Relaxed structures: TiN3Cl3

One point defect at a time was put into TiN3Cl3: Cl vacancy (site 2 of 3); Ti vacancy. The perfect cell has 28 atoms. Its lattice was held, and the atoms relaxed.

TiN3Cl3 (P-1), relaxed in r2SCAN+D3(BJ):
{"group": "P-1", "cell": {"a": 5.79, "b": 6.616, "c": 7.506, "alpha": 87.84, "beta": 82.84, "gamma": 78.99}, "sites": [["Cl", "2i", 0.1196, 0.1475, 0.2539], ["Cl", "2i", 0.2623, 0.5825, 0.3834], ["Cl", "2i", 0.3923, 0.7335, 0.9625], ["N", "2i", 0.1097, 0.3854, 0.8791], ["N", "2i", 0.2124, 0.2532, 0.7713], ["N", "2i", 0.3088, 0.1327, 0.6725], ["Ti", "2i", 0.2187, 0.431, 0.1355]]}

TiN3Cl3 (P-1), relaxed in rVV10:
{"group": "P-1", "cell": {"a": 5.827, "b": 6.545, "c": 7.475, "alpha": 88.21, "beta": 83.08, "gamma": 78.6}, "sites": [["Cl", "2i", 0.1169, 0.1418, 0.2604], ["Cl", "2i", 0.2649, 0.5862, 0.3881], ["Cl", "2i", 0.3915, 0.7399, 0.9602], ["N", "2i", 0.1109, 0.3813, 0.8777], ["N", "2i", 0.2162, 0.2481, 0.7664], ["N", "2i", 0.315, 0.1262, 0.6644], ["Ti", "2i", 0.2189, 0.4273, 0.1388]]}

TiN3Cl3 (P-1), relaxed in r2SCAN+rVV10:
{"group": "P-1", "cell": {"a": 5.783, "b": 6.57, "c": 7.462, "alpha": 87.61, "beta": 82.76, "gamma": 79.08}, "sites": [["Cl", "2i", 0.119, 0.1445, 0.2555], ["Cl", "2i", 0.2619, 0.5828, 0.3856], ["Cl", "2i", 0.3921, 0.7351, 0.9621], ["N", "2i", 0.1104, 0.3852, 0.8784], ["N", "2i", 0.2137, 0.2528, 0.7698], ["N", "2i", 0.3106, 0.1323, 0.6703], ["Ti", "2i", 0.2184, 0.4309, 0.1362]]}

A neutral Cl vacancy (site 2 of 3) in TiN3Cl3 (P-1), 28-atom cell, spin-polarized, relaxed in r2SCAN+D3(BJ):
27
Lattice="-4.5198 6.4976 0.1226 -4.8341 -0.0159 7.4599 7.0595 6.487 0.0916" pbc="T T T"
Cl 3.18 4.731 0.114
Cl -0.544 8.208 0.39
Cl 5.206 8.232 0.437
Ti 1.848 2.778 0.628
N 0.257 4.029 0.905
N 1.579 10.498 1.13
Ti 3.28 9.354 1.189
N -0.025 4.863 1.756
N 1.275 11.378 1.928
Cl 2.42 7.5 2.005
Cl -3.19 7.785 2.288
N -0.312 5.629 2.533
N 0.973 12.181 2.657
Cl -3.121 3.794 2.985
Cl -0.449 2.755 4.683
Cl 0.593 9.318 4.717
N -3.324 0.682 4.777
N -1.942 7.211 5.3
N -3.603 1.46 5.536
Cl -4.656 5.481 5.62
Cl 0.99 5.524 5.751
N -2.235 8.063 5.975
N -3.909 2.316 6.369
Ti -5.502 3.647 6.495
N -2.52 8.997 6.721
Ti -4.212 10.096 6.704
Cl -7.471 4.773 7.31

A neutral Cl vacancy (site 2 of 3) in TiN3Cl3 (P-1), 28-atom cell, spin-polarized, relaxed in rVV10:
27
Lattice="-4.5373 6.4109 0.1129 -4.8859 -0.0495 7.4469 7.1155 6.4209 0.0494" pbc="T T T"
Cl 3.201 4.716 0.058
Cl -0.533 8.091 0.414
Cl 5.268 8.114 0.412
Ti 1.857 2.748 0.61
N 0.287 4.02 0.922
N 1.606 10.405 1.087
Ti 3.322 9.244 1.165
N -0.025 4.841 1.794
N 1.285 11.277 1.906
Cl 2.435 7.387 2.005
Cl -3.21 7.658 2.272
N -0.343 5.601 2.583
N 0.97 12.077 2.654
Cl -3.123 3.769 3.013
Cl -0.504 2.635 4.638
Cl 0.583 9.189 4.628
N -3.366 0.556 4.736
N -1.915 7.057 5.192
N -3.636 1.352 5.499
Cl -4.681 5.44 5.576
Cl 0.988 5.451 5.633
N -2.226 7.904 5.887
N -3.936 2.228 6.334
Ti -5.544 3.594 6.462
Ti -4.238 9.942 6.629
N -2.534 8.829 6.655
Cl -7.538 4.72 7.291

A neutral Cl vacancy (site 2 of 3) in TiN3Cl3 (P-1), 28-atom cell, spin-polarized, relaxed in r2SCAN+rVV10:
27
Lattice="-4.5231 6.4603 0.1329 -4.8251 0.0057 7.4132 7.0422 6.4338 0.107" pbc="T T T"
Cl 3.172 4.705 0.115
Cl -0.557 8.146 0.409
Cl 5.185 8.16 0.461
Ti 1.839 2.752 0.636
N 0.252 4.002 0.92
N 1.56 10.432 1.146
Ti 3.26 9.29 1.208
N -0.041 4.835 1.771
N 1.252 11.308 1.947
Cl 2.393 7.435 2.021
Cl -3.21 7.702 2.286
N -0.339 5.6 2.544
N 0.946 12.107 2.68
Cl -3.13 3.781 2.993
Cl -0.445 2.745 4.642
N -3.293 0.688 4.738
Cl 0.58 9.267 4.696
N -1.936 7.172 5.271
N -3.584 1.464 5.495
Cl -4.65 5.483 5.593
Cl 0.997 5.517 5.709
N -2.234 8.021 5.947
N -3.901 2.318 6.327
Ti -5.494 3.643 6.462
N -2.523 8.955 6.693
Ti -4.215 10.053 6.674
Cl -7.462 4.778 7.276

A neutral Ti vacancy in TiN3Cl3 (P-1), 28-atom cell, spin-polarized, relaxed in r2SCAN+D3(BJ):
27
Lattice="-4.5198 6.4976 0.1226 -4.8341 -0.0159 7.4599 7.0595 6.487 0.0916" pbc="T T T"
Cl -0.139 8.144 0.377
Cl 5.337 8.42 0.532
N 0.144 4.356 0.755
N 1.58 10.574 1.19
Ti 3.309 9.52 1.283
N -0.038 5.097 1.666
Cl -2.53 8.773 1.877
N 1.221 11.446 1.974
Cl 2.674 7.602 2.175
N -0.16 5.81 2.568
Cl -3.195 7.04 2.567
N 0.87 12.242 2.69
Cl -3.107 4.005 3.077
Cl -0.319 2.822 4.644
Cl 0.261 9.569 4.637
N -2.956 0.734 5.048
N -3.563 1.567 5.521
N -1.865 7.204 5.46
Cl -4.701 5.561 5.694
Cl 1.131 5.547 5.774
N -4.187 2.465 6.02
N -2.195 8.053 6.128
Ti -5.601 3.616 6.343
Ti -4.299 10.207 6.736
N -2.525 8.975 6.858
Cl -7.576 4.813 7.312
Cl -1.635 4.629 7.458

A neutral Ti vacancy in TiN3Cl3 (P-1), 28-atom cell, spin-polarized, relaxed in rVV10:
27
Lattice="-4.5373 6.4109 0.1129 -4.8859 -0.0495 7.4469 7.1155 6.4209 0.0494" pbc="T T T"
Cl -0.373 8.011 0.272
Cl 5.376 8.27 0.522
N 0.182 4.31 0.833
N 1.544 10.459 1.103
Ti 3.293 9.388 1.183
N 0.009 5.099 1.724
N 1.168 11.315 1.915
Cl 2.64 7.485 2.134
Cl -2.564 8.708 2.108
N -0.093 5.872 2.593
Cl -3.116 6.805 2.556
N 0.815 12.101 2.662
Cl -3.202 3.998 3.07
Cl -0.391 2.672 4.54
Cl 0.384 9.434 4.604
N -2.996 0.639 4.976
N -1.788 7.113 5.317
N -3.569 1.471 5.522
Cl 1.15 5.428 5.571
Cl -4.681 5.521 5.755
N -2.16 7.946 6.005
N -4.153 2.366 6.102
Ti -5.591 3.529 6.423
Ti -4.345 10.035 6.613
N -2.534 8.85 6.759
Cl -1.646 4.642 7.317
Cl -7.623 4.75 7.291

A neutral Ti vacancy in TiN3Cl3 (P-1), 28-atom cell, spin-polarized, relaxed in r2SCAN+rVV10:
27
Lattice="-4.5231 6.4603 0.1329 -4.8251 0.0057 7.4132 7.0422 6.4338 0.107" pbc="T T T"
Cl -0.202 8.067 0.372
Cl 5.313 8.341 0.559
N 0.136 4.324 0.78
N 1.55 10.495 1.206
Ti 3.278 9.439 1.289
N -0.057 5.062 1.691
Cl -2.516 8.732 1.9
N 1.197 11.373 1.986
Cl 2.63 7.524 2.181
N -0.191 5.772 2.594
Cl -3.191 6.987 2.558
N 0.855 12.175 2.701
Cl -3.125 3.979 3.076
Cl -0.299 2.812 4.592
Cl 0.259 9.519 4.62
N -2.921 0.757 5.007
N -1.862 7.174 5.422
N -3.54 1.576 5.489
Cl 1.129 5.547 5.743
Cl -4.68 5.556 5.672
N -4.178 2.461 5.999
N -2.194 8.021 6.092
Ti -5.592 3.612 6.319
Ti -4.295 10.158 6.705
N -2.526 8.943 6.823
Cl -7.563 4.819 7.279
Cl -1.636 4.618 7.414
